Relaxed structures: RuSn2

The amount of Ge in RuSn2 was varied, by putting it in place of one Sn atom in cells of 24 and 6 atoms. In each cell the atoms and the lattice relaxed.

RuSn2 (I4/mcm), relaxed in LDA (GPAW):
{"group": "I4/mcm", "cell": {"a": 6.293, "c": 5.666}, "sites": [["Ru", "4a", 0, 0, 0.25], ["Sn", "8h", 0.1627, 0.3373, 0.5]]}

RuSn2 (I4/mcm), relaxed in SCAN (VASP):
{"group": "I4/mcm", "cell": {"a": 6.343, "c": 5.731}, "sites": [["Ru", "4a", 0, 0, 0.25], ["Sn", "8h", 0.1638, 0.3362, 0.5]]}

RuSn2 (I4/mcm), relaxed in MS-B86bl (VASP):
{"group": "I4/mcm", "cell": {"a": 6.379, "c": 5.724}, "sites": [["Ru", "4a", 0, 0, 0.25], ["Sn", "8h", 0.1637, 0.3363, 0.5]]}

Ge substituting for Sn in RuSn2 (I4/mcm), 6.25% Ge, relaxed in r2SCAN (our DFT code):
{"group": "Imm2", "cell": {"a": 8.946, "b": 11.524, "c": 9.002}, "sites": [["Ge", "2b", 0, 0.5, 0.1631], ["Ru", "8e", 0.2421, 0.3777, 0.247], ["Ru", "8e", 0.2482, 0.3747, 0.7512], ["Sn", "2a", 0, 0, 0.1642], ["Sn", "2a", 0, 0, 0.8347], ["Sn", "2b", 0, 0.5, 0.8482], ["Sn", "4c", 0.1614, 0.5, 0.5013], ["Sn", "4c", 0.1655, 0, 0.4993], ["Sn", "4d", 0, 0.248, 0.6642], ["Sn", "4d", 0, 0.2501, 0.3359], ["Sn", "8e", 0.1638, 0.2479, 0.9989]]}

Ge substituting for Sn in RuSn2 (I4/mcm), 6.25% Ge, relaxed in PBEsol (our DFT code):
{"group": "Imm2", "cell": {"a": 8.915, "b": 11.404, "c": 8.968}, "sites": [["Ge", "2b", 0, 0.5, 0.1639], ["Ru", "8e", 0.2425, 0.3776, 0.2471], ["Ru", "8e", 0.2484, 0.3747, 0.751], ["Sn", "2a", 0, 0, 0.1635], ["Sn", "2a", 0, 0, 0.8353], ["Sn", "2b", 0, 0.5, 0.8487], ["Sn", "4c", 0.161, 0.5, 0.5012], ["Sn", "4c", 0.1649, 0, 0.4993], ["Sn", "4d", 0, 0.2483, 0.6634], ["Sn", "4d", 0, 0.2502, 0.3363], ["Sn", "8e", 0.1633, 0.2482, 0.9989]]}

Ge substituting for Sn in RuSn2 (I4/mcm), 6.25% Ge, relaxed in HSE06 (our DFT code):
{"group": "Imm2", "cell": {"a": 8.887, "b": 11.492, "c": 8.94}, "sites": [["Ge", "2b", 0, 0.5, 0.1643], ["Ru", "8e", 0.2424, 0.3775, 0.2471], ["Ru", "8e", 0.2483, 0.3748, 0.7512], ["Sn", "2a", 0, 0, 0.1649], ["Sn", "2a", 0, 0, 0.8339], ["Sn", "2b", 0, 0.5, 0.8473], ["Sn", "4c", 0.162, 0.5, 0.5009], ["Sn", "4c", 0.1664, 0, 0.4995], ["Sn", "4d", 0, 0.2481, 0.6651], ["Sn", "4d", 0, 0.2502, 0.3348], ["Sn", "8e", 0.1647, 0.2481, 0.9989]]}

Ge substituting for Sn in RuSn2 (I4/mcm), 25% Ge, relaxed in r2SCAN (our DFT code):
6
Lattice="-3.0858 3.0858 2.8554 3.0858 -3.0858 2.8554 3.1656 3.1656 -2.8554" pbc="T T T"
Ru 3.145 3.145 -1.428
Sn 2.104 1.04 0
Ge 1.081 4.167 0
Ru 3.145 3.145 1.428
Sn 2.146 -0.94 2.855
Sn 1.04 2.104 2.855

Ge substituting for Sn in RuSn2 (I4/mcm), 25% Ge, relaxed in PBEsol (our DFT code):
6
Lattice="-3.0778 3.0778 2.827 3.0778 -3.0778 2.827 3.1525 3.1525 -2.827" pbc="T T T"
Ru 3.131 3.131 -1.413
Sn 2.1 1.032 0
Ge 1.076 4.154 0
Ru 3.131 3.131 1.413
Sn 2.14 -0.938 2.827
Sn 1.032 2.1 2.827

Ge substituting for Sn in RuSn2 (I4/mcm), 25% Ge, relaxed in LDA (GPAW):
6
Lattice="-3.0482 3.0482 2.8066 3.0482 -3.0482 2.8066 3.1204 3.1204 -2.8066" pbc="T T T"
Ru 3.1 3.1 -1.403
Sn 2.081 1.02 0
Ge 1.062 4.11 0
Ru 3.1 3.1 1.403
Sn 2.12 -0.928 2.807
Sn 1.02 2.081 2.807

Ge substituting for Sn in RuSn2 (I4/mcm), 25% Ge, relaxed in SCAN (VASP):
6
Lattice="-3.0708 3.0708 2.8362 3.0708 -3.0708 2.8362 3.1455 3.1455 -2.8362" pbc="T T T"
Ru 3.127 3.127 -1.418
Sn 2.091 1.036 0
Ge 1.075 4.146 0
Ru 3.127 3.127 1.418
Sn 2.126 -0.945 2.836
Sn 1.036 2.091 2.836

Ge substituting for Sn in RuSn2 (I4/mcm), 25% Ge, relaxed in MS-B86bl (VASP):
6
Lattice="-3.0916 3.0916 2.8291 3.0916 -3.0916 2.8291 3.1613 3.1613 -2.8291" pbc="T T T"
Ru 3.14 3.14 -1.415
Sn 2.106 1.035 0
Ge 1.076 4.168 0
Ru 3.14 3.14 1.415
Sn 2.148 -0.944 2.829
Sn 1.035 2.106 2.829

Ge substituting for Sn in RuSn2 (I4/mcm), 25% Ge, relaxed in HSE06 (our DFT code):
6
Lattice="-3.0681 3.0681 2.8463 3.0681 -3.0681 2.8463 3.1423 3.1423 -2.8463" pbc="T T T"
Ru 3.122 3.122 -1.423
Sn 2.087 1.034 0
Ge 1.078 4.146 0
Ru 3.122 3.122 1.423
Sn 2.125 -0.943 2.846
Sn 1.034 2.087 2.846
